Relaxed structures: TiSn2SSe5

One point defect at a time was put into TiSn2SSe5: S vacancy; Ti vacancy; S-on-Se antisite (site 4 of 5). The perfect cell has 36 atoms. Its lattice was held, and the atoms relaxed.

A neutral S vacancy in TiSn2SSe5 (P3m1), 36-atom cell, relaxed in PBE+D3(BJ) (VASP):
35
Lattice="3.7061 -6.4191 0 -7.4122 0 0 0 0 -17.8304" pbc="T T T"
Ti 0 -6.299 -17.815
Se -3.706 -4.277 -16.359
Se 0 -4.327 -16.368
Se -5.566 -1.122 -16.388
Se -1.846 -1.122 -16.388
Se -1.843 -5.253 -13.525
Se 1.843 -5.253 -13.525
Se -3.706 -2.008 -13.516
Se 0 -2.013 -13.539
Sn -3.706 -6.3 -11.886
Sn -5.56 -3.092 -11.907
Sn -1.852 -3.092 -11.907
Sn 0 -6.29 -11.849
Se -3.706 -4.16 -10.268
Se 0 -4.104 -10.264
Se -5.572 -0.955 -10.231
Se -1.84 -0.955 -10.231
S -1.682 -5.089 -7.494
S 1.682 -5.089 -7.494
S -3.706 -2.198 -7.389
Sn 0 -0.271 -6.586
Sn -3.706 -0.023 -5.997
Sn -5.407 -3.367 -5.723
Sn -2.005 -3.367 -5.723
Se -3.706 -4.783 -4.378
Se -5.594 -1.134 -4.428
Se -1.819 -1.134 -4.428
Se 0 -4.349 -4.251
Se -1.837 -5.41 -1.477
Se 1.837 -5.41 -1.477
Se -3.706 -2.25 -1.523
Se 0 -2.18 -1.493
Ti -5.459 -3.259 -0.035
Ti -1.953 -3.259 -0.035
Ti 0 -0.211 -0.016

A neutral Ti vacancy in TiSn2SSe5 (P3m1), 36-atom cell, spin-polarized, relaxed in PBE+D3(BJ) (VASP):
{"group": "P3m1", "cell": {"a": 7.412, "c": 17.83}, "sites": [["S", "1b", "1/3", "2/3", 0.409], ["S", "3d", 0.3345, 0.1673, 0.4094], ["Se", "1b", "1/3", "2/3", 0.083], ["Se", "1b", "1/3", "2/3", 0.772], ["Se", "1c", "2/3", "1/3", 0.2326], ["Se", "1c", "2/3", "1/3", 0.5849], ["Se", "1c", "2/3", "1/3", 0.9172], ["Se", "3d", 0.166, 0.3319, 0.2345], ["Se", "3d", 0.1676, 0.3352, 0.5846], ["Se", "3d", 0.1704, 0.3408, 0.9237], ["Se", "3d", 0.3315, 0.1658, 0.7688], ["Se", "3d", 0.336, 0.168, 0.075], ["Sn", "1a", 0, 0, 0.327], ["Sn", "1a", 0, 0, 0.6755], ["Sn", "3d", 0.0001, 0.5, 0.3258], ["Sn", "3d", 0.5002, 0.0005, 0.6772], ["Ti", "3d", 0.5003, 0.0005, 0.0004]]}

A neutral S-on-Se antisite (site 4 of 5) in TiSn2SSe5 (P3m1), 36-atom cell, relaxed in PBE+D3(BJ) (VASP):
{"group": "P3m1", "cell": {"a": 7.412, "c": 17.83}, "sites": [["S", "1a", 0, 0, 0.0725], ["S", "1a", 0, 0, 0.416], ["S", "3d", 0.5009, 0.0018, 0.4154], ["Se", "1a", 0, 0, 0.7609], ["Se", "1b", "1/3", "2/3", 0.242], ["Se", "1b", "1/3", "2/3", 0.577], ["Se", "1b", "1/3", "2/3", 0.9197], ["Se", "3d", 0.0004, 0.5002, 0.7608], ["Se", "3d", 0.003, 0.5015, 0.084], ["Se", "3d", 0.3309, 0.1655, 0.2413], ["Se", "3d", 0.3334, 0.1667, 0.5773], ["Se", "3d", 0.3374, 0.1687, 0.9195], ["Sn", "1c", "2/3", "1/3", 0.3314], ["Sn", "1c", "2/3", "1/3", 0.6691], ["Sn", "3d", 0.1666, 0.3332, 0.3333], ["Sn", "3d", 0.1666, 0.3333, 0.6688], ["Ti", "1c", "2/3", "1/3", 0.0038], ["Ti", "3d", 0.1634, 0.3268, 0.0021]]}
